Relaxed structures: HgO

Biaxial strain was applied to HgO in the (11-20) plane. Positive strain is tensile. The atoms and the rest of the lattice relaxed, so that the only stress is the imposed one.

HgO (P3221), relaxed in BLYP+D3(BJ) (our DFT code):
{"group": "P3_221", "cell": {"a": 3.659, "c": 8.887}, "sites": [["Hg", "3a", 0, 0.2389, "1/3"], ["O", "3b", 0, 0.5456, "5/6"]]}

HgO (P3221), relaxed in BLYP+D3 (SIESTA):
{"group": "P3_221", "cell": {"a": 3.613, "c": 8.792}, "sites": [["Hg", "3a", 0, 0.2907, "1/3"], ["O", "3b", 0, 0.5065, "5/6"]]}

HgO (P3221), +1.5% biaxial strain in the (11-20) plane, relaxed in r2SCAN+D3(BJ) (our DFT code) (doubtful):
{"group": "C2", "cell": {"a": 6.307, "b": 3.539, "c": 8.892, "beta": 90.0}, "sites": [["Hg", "2a", 0, 0.7691, 0], ["Hg", "4c", 0.115, 0.1151, 0.6669], ["O", "2b", 0, 0.4498, 0.5], ["O", "4c", 0.2231, 0.7754, 0.8346]]}

HgO (P3221), +1.5% biaxial strain in the (11-20) plane, relaxed in rVV10 (VASP):
{"group": "C2", "cell": {"a": 6.427, "b": 3.604, "c": 9.002, "beta": 90.0}, "sites": [["Hg", "2a", 0, 0.7508, 0], ["Hg", "4c", 0.1243, 0.1246, 0.6668], ["O", "2b", 0, 0.4698, 0.5], ["O", "4c", 0.2323, 0.7651, 0.8345]]}

HgO (P3221), +1.5% biaxial strain in the (11-20) plane, relaxed in BLYP+D3(BJ) (our DFT code):
{"group": "C2", "cell": {"a": 6.433, "b": 3.613, "c": 9.021, "beta": 90.0}, "sites": [["Hg", "2a", 0, 0.7686, 0], ["Hg", "4c", 0.1153, 0.1157, 0.6668], ["O", "2b", 0, 0.4479, 0.5], ["O", "4c", 0.2215, 0.776, 0.8344]]}

HgO (P3221), +1.5% biaxial strain in the (11-20) plane, relaxed in HSE06+D3(BJ) (our DFT code):
{"group": "C2", "cell": {"a": 6.323, "b": 3.557, "c": 8.872, "beta": 90.0}, "sites": [["Hg", "2a", 0, 0.7747, 0], ["Hg", "4c", 0.1118, 0.1126, 0.6669], ["O", "2b", 0, 0.4402, 0.5], ["O", "4c", 0.2175, 0.7799, 0.8342]]}

HgO (P3221), +1.5% biaxial strain in the (11-20) plane, relaxed in BLYP+D3 (SIESTA):
{"group": "C2", "cell": {"a": 6.351, "b": 3.555, "c": 8.923, "beta": 90.0}, "sites": [["Hg", "2a", 0, 0.7134, 0], ["Hg", "4c", 0.1432, 0.1426, 0.6666], ["O", "2b", 0, 0.4877, 0.5], ["O", "4c", 0.2428, 0.7568, 0.835]]}

HgO (P3221), +3% biaxial strain in the (11-20) plane, relaxed in r2SCAN+D3(BJ) (our DFT code) (doubtful):
{"group": "C2", "cell": {"a": 6.401, "b": 3.495, "c": 9.024, "beta": 90.0}, "sites": [["Hg", "2a", 0, 0.7768, 0], ["Hg", "4c", 0.1106, 0.1114, 0.6672], ["O", "2b", 0, 0.4428, 0.5], ["O", "4c", 0.2171, 0.7788, 0.8355]]}

HgO (P3221), +3% biaxial strain in the (11-20) plane, relaxed in rVV10 (VASP):
{"group": "C2", "cell": {"a": 6.522, "b": 3.561, "c": 9.135, "beta": 90.0}, "sites": [["Hg", "2a", 0, 0.7591, 0], ["Hg", "4c", 0.1196, 0.1206, 0.6669], ["O", "2b", 0, 0.463, 0.5], ["O", "4c", 0.2262, 0.7684, 0.8354]]}

HgO (P3221), +3% biaxial strain in the (11-20) plane, relaxed in BLYP+D3(BJ) (our DFT code):
{"group": "C2", "cell": {"a": 6.528, "b": 3.573, "c": 9.154, "beta": 90.0}, "sites": [["Hg", "2a", 0, 0.7765, 0], ["Hg", "4c", 0.1109, 0.1118, 0.667], ["O", "2b", 0, 0.4409, 0.5], ["O", "4c", 0.2155, 0.7795, 0.8352]]}

HgO (P3221), +3% biaxial strain in the (11-20) plane, relaxed in HSE06+D3(BJ) (our DFT code):
{"group": "C2", "cell": {"a": 6.416, "b": 3.524, "c": 9.003, "beta": 90.0}, "sites": [["Hg", "2a", 0, 0.7825, 0], ["Hg", "4c", 0.1069, 0.1088, 0.667], ["O", "2b", 0, 0.4329, 0.5], ["O", "4c", 0.2109, 0.7835, 0.8348]]}

HgO (P3221), +3% biaxial strain in the (11-20) plane, relaxed in BLYP+D3 (SIESTA):
{"group": "C2", "cell": {"a": 6.445, "b": 3.499, "c": 9.055, "beta": 90.0}, "sites": [["Hg", "2a", 0, 0.72, 0], ["Hg", "4c", 0.1409, 0.1408, 0.6666], ["O", "2b", 0, 0.4832, 0.5], ["O", "4c", 0.2375, 0.7576, 0.836]]}

HgO (P3221), +4.5% biaxial strain in the (11-20) plane, relaxed in r2SCAN+D3(BJ) (our DFT code) (doubtful):
{"group": "C2", "cell": {"a": 6.494, "b": 3.46, "c": 9.155, "beta": 90.0}, "sites": [["Hg", "2a", 0, 0.7851, 0], ["Hg", "4c", 0.1058, 0.1069, 0.6674], ["O", "2b", 0, 0.4345, 0.5], ["O", "4c", 0.2109, 0.7833, 0.8363]]}

HgO (P3221), +4.5% biaxial strain in the (11-20) plane, relaxed in rVV10 (VASP):
{"group": "C2", "cell": {"a": 6.617, "b": 3.524, "c": 9.268, "beta": 90.0}, "sites": [["Hg", "2a", 0, 0.7676, 0], ["Hg", "4c", 0.1146, 0.1165, 0.6671], ["O", "2b", 0, 0.4558, 0.5], ["O", "4c", 0.2196, 0.7718, 0.8361]]}

HgO (P3221), +4.5% biaxial strain in the (11-20) plane, relaxed in BLYP+D3(BJ) (our DFT code):
{"group": "C2", "cell": {"a": 6.623, "b": 3.539, "c": 9.288, "beta": 90.0}, "sites": [["Hg", "2a", 0, 0.7847, 0], ["Hg", "4c", 0.1063, 0.1078, 0.6672], ["O", "2b", 0, 0.4333, 0.5], ["O", "4c", 0.2092, 0.7832, 0.8358]]}

HgO (P3221), +4.5% biaxial strain in the (11-20) plane, relaxed in HSE06+D3(BJ) (our DFT code):
{"group": "C2", "cell": {"a": 6.51, "b": 3.497, "c": 9.134, "beta": 90.0}, "sites": [["Hg", "2a", 0, 0.7905, 0], ["Hg", "4c", 0.1018, 0.105, 0.6672], ["O", "2b", 0, 0.4253, 0.5], ["O", "4c", 0.2039, 0.7871, 0.8351]]}

HgO (P3221), +4.5% biaxial strain in the (11-20) plane, relaxed in BLYP+D3 (SIESTA):
{"group": "C2", "cell": {"a": 6.539, "b": 3.448, "c": 9.187, "beta": 90.0}, "sites": [["Hg", "2a", 0, 0.7286, 0], ["Hg", "4c", 0.1382, 0.1381, 0.6666], ["O", "2b", 0, 0.4779, 0.5], ["O", "4c", 0.2319, 0.7586, 0.8369]]}

HgO (P3221), +4.5% biaxial strain in the (11-20) plane, other dimensions held, relaxed in r2SCAN+D3(BJ) (our DFT code) (doubtful):
{"group": "C2", "cell": {"a": 6.494, "b": 3.588, "c": 9.155, "beta": 90.0}, "sites": [["Hg", "2a", 0, 0.791, 0], ["Hg", "4c", 0.1026, 0.1046, 0.667], ["O", "2b", 0, 0.424, 0.5], ["O", "4c", 0.2066, 0.7879, 0.8344]]}

HgO (P3221), +4.5% biaxial strain in the (11-20) plane, other dimensions held, relaxed in rVV10 (VASP):
{"group": "C2", "cell": {"a": 6.617, "b": 3.656, "c": 9.268, "beta": 90.0}, "sites": [["Hg", "2a", 0, 0.7746, 0], ["Hg", "4c", 0.1107, 0.1135, 0.6669], ["O", "2b", 0, 0.4438, 0.5], ["O", "4c", 0.215, 0.7774, 0.8342]]}

HgO (P3221), +4.5% biaxial strain in the (11-20) plane, other dimensions held, relaxed in BLYP+D3(BJ) (our DFT code):
{"group": "C2", "cell": {"a": 6.623, "b": 3.659, "c": 9.288, "beta": 90.0}, "sites": [["Hg", "2a", 0, 0.7897, 0], ["Hg", "4c", 0.1035, 0.1055, 0.6669], ["O", "2b", 0, 0.4233, 0.5], ["O", "4c", 0.2058, 0.7879, 0.8343]]}

HgO (P3221), +4.5% biaxial strain in the (11-20) plane, other dimensions held, relaxed in HSE06+D3(BJ) (our DFT code):
{"group": "C2", "cell": {"a": 6.51, "b": 3.596, "c": 9.134, "beta": 90.0}, "sites": [["Hg", "2a", 0, 0.7952, 0], ["Hg", "4c", 0.0998, 0.1028, 0.6669], ["O", "2b", 0, 0.4162, 0.5], ["O", "4c", 0.2012, 0.7914, 0.834]]}

HgO (P3221), +4.5% biaxial strain in the (11-20) plane, other dimensions held, relaxed in BLYP+D3 (SIESTA):
{"group": "C2", "cell": {"a": 6.539, "b": 3.613, "c": 9.187, "beta": 90.0}, "sites": [["Hg", "2a", 0, 0.7338, 0], ["Hg", "4c", 0.1333, 0.134, 0.6667], ["O", "2b", 0, 0.4618, 0.5], ["O", "4c", 0.2269, 0.7682, 0.8349]]}
